Relaxed structures: Hf6AlSiC4

One point defect at a time was put into Hf6AlSiC4: Hf vacancy (site 1 of 3); Si interstitial. The perfect cell has 36 atoms. Its lattice was held, and the atoms relaxed.

A neutral Hf vacancy (site 1 of 3) in Hf6AlSiC4 (P-6m2), 36-atom cell, relaxed in PBE (VASP):
{"group": "P31m", "cell": {"a": 5.703, "c": 19.164}, "sites": [["Al", "3c", 0, 0.5666, 0.9983], ["C", "1a", 0, 0, 0.3286], ["C", "1a", 0, 0, 0.6704], ["C", "2b", "1/3", "2/3", 0.3309], ["C", "2b", "1/3", "2/3", 0.6699], ["C", "3c", 0, 0.3295, 0.8133], ["C", "3c", 0, 0.3549, 0.1888], ["Hf", "1a", 0, 0, 0.8804], ["Hf", "2b", "1/3", "2/3", 0.1266], ["Hf", "2b", "1/3", "2/3", 0.8731], ["Hf", "3c", 0, 0.335, 0.6079], ["Hf", "3c", 0, 0.3369, 0.3925], ["Hf", "3c", 0, 0.6683, 0.7419], ["Hf", "3c", 0, 0.6744, 0.2565], ["Si", "3c", 0, 0.6907, 0.4998]]}

A neutral Si interstitial in Hf6AlSiC4 (P-6m2), 36-atom cell, relaxed in PBE (VASP):
{"group": "P-62m", "cell": {"a": 5.703, "c": 19.164}, "sites": [["Al", "3f", 0, 0.417, 0], ["C", "2e", 0, 0, 0.1869], ["C", "4h", "1/3", "2/3", 0.1855], ["C", "6i", 0, 0.6672, 0.3292], ["Hf", "2e", 0, 0, 0.3916], ["Hf", "4h", "1/3", "2/3", 0.3918], ["Hf", "6i", 0, 0.3354, 0.2571], ["Hf", "6i", 0, 0.6736, 0.1229], ["Si", "1a", 0, 0, 0], ["Si", "3g", 0, 0.3329, 0.5]]}
